Relaxed structures: Ti4Si3Ge

Biaxial strain was applied to Ti4Si3Ge in the (100) plane. Positive strain is tensile. Indices refer to the conventional cell of the ordered crystal (P2/m). The atoms and the rest of the lattice relaxed, so that the only stress is the imposed one.

Ti4Si3Ge (P2/m), -1% biaxial strain in the (100) plane, relaxed in r2SCAN (VASP):
{"group": "P2/m", "cell": {"a": 4.365, "b": 3.606, "c": 7.498, "beta": 93.28}, "sites": [["Ge", "1e", 0.5, 0.5, 0], ["Si", "1a", 0, 0, 0], ["Si", "1c", 0, 0, 0.5], ["Si", "1h", 0.5, 0.5, 0.5], ["Ti", "2m", 0.4975, 0, 0.2564], ["Ti", "2n", 0.0017, 0.5, 0.7472]]}

Ti4Si3Ge (P2/m), -1% biaxial strain in the (100) plane, relaxed in PBE (VASP):
{"group": "P2/m", "cell": {"a": 4.409, "b": 3.617, "c": 7.515, "beta": 94.51}, "sites": [["Ge", "1e", 0.5, 0.5, 0], ["Si", "1a", 0, 0, 0], ["Si", "1c", 0, 0, 0.5], ["Si", "1h", 0.5, 0.5, 0.5], ["Ti", "2m", 0.4974, 0, 0.2569], ["Ti", "2n", 0.0016, 0.5, 0.7469]]}

Ti4Si3Ge (P2/m), +1% biaxial strain in the (100) plane, relaxed in r2SCAN (VASP):
{"group": "P2/m", "cell": {"a": 4.274, "b": 3.678, "c": 7.65, "beta": 93.61}, "sites": [["Ge", "1e", 0.5, 0.5, 0], ["Si", "1a", 0, 0, 0], ["Si", "1c", 0, 0, 0.5], ["Si", "1h", 0.5, 0.5, 0.5], ["Ti", "2m", 0.4973, 0, 0.2566], ["Ti", "2n", 0.0018, 0.5, 0.7467]]}

Ti4Si3Ge (P2/m), +1% biaxial strain in the (100) plane, relaxed in PBE (VASP):
{"group": "P2/m", "cell": {"a": 4.314, "b": 3.69, "c": 7.667, "beta": 94.39}, "sites": [["Ge", "1e", 0.5, 0.5, 0], ["Si", "1a", 0, 0, 0], ["Si", "1c", 0, 0, 0.5], ["Si", "1h", 0.5, 0.5, 0.5], ["Ti", "2m", 0.4969, 0, 0.2571], ["Ti", "2n", 0.0018, 0.5, 0.7464]]}

Ti4Si3Ge (P2/m), +2% biaxial strain in the (100) plane, relaxed in r2SCAN (VASP):
{"group": "P2/m", "cell": {"a": 4.22, "b": 3.715, "c": 7.726, "beta": 93.48}, "sites": [["Ge", "1e", 0.5, 0.5, 0], ["Si", "1a", 0, 0, 0], ["Si", "1c", 0, 0, 0.5], ["Si", "1h", 0.5, 0.5, 0.5], ["Ti", "2m", 0.4974, 0, 0.2565], ["Ti", "2n", 0.0016, 0.5, 0.7466]]}

Ti4Si3Ge (P2/m), +2% biaxial strain in the (100) plane, relaxed in PBE (VASP):
{"group": "P2/m", "cell": {"a": 4.265, "b": 3.726, "c": 7.743, "beta": 94.24}, "sites": [["Ge", "1e", 0.5, 0.5, 0], ["Si", "1a", 0, 0, 0], ["Si", "1c", 0, 0, 0.5], ["Si", "1h", 0.5, 0.5, 0.5], ["Ti", "2m", 0.497, 0, 0.257], ["Ti", "2n", 0.0017, 0.5, 0.7463]]}

Ti4Si3Ge (P2/m), +2% biaxial strain in the (100) plane, other dimensions held, relaxed in r2SCAN (VASP):
{"group": "P2/m", "cell": {"a": 4.321, "b": 3.715, "c": 7.726, "beta": 93.52}, "sites": [["Ge", "1e", 0.5, 0.5, 0], ["Si", "1a", 0, 0, 0], ["Si", "1c", 0, 0, 0.5], ["Si", "1h", 0.5, 0.5, 0.5], ["Ti", "2m", 0.4972, 0, 0.2568], ["Ti", "2n", 0.0019, 0.5, 0.7465]]}

Ti4Si3Ge (P2/m), +2% biaxial strain in the (100) plane, other dimensions held, relaxed in PBE (VASP):
{"group": "P2/m", "cell": {"a": 4.362, "b": 3.726, "c": 7.743, "beta": 94.52}, "sites": [["Ge", "1e", 0.5, 0.5, 0], ["Si", "1a", 0, 0, 0], ["Si", "1c", 0, 0, 0.5], ["Si", "1h", 0.5, 0.5, 0.5], ["Ti", "2m", 0.4972, 0, 0.2575], ["Ti", "2n", 0.0015, 0.5, 0.746]]}
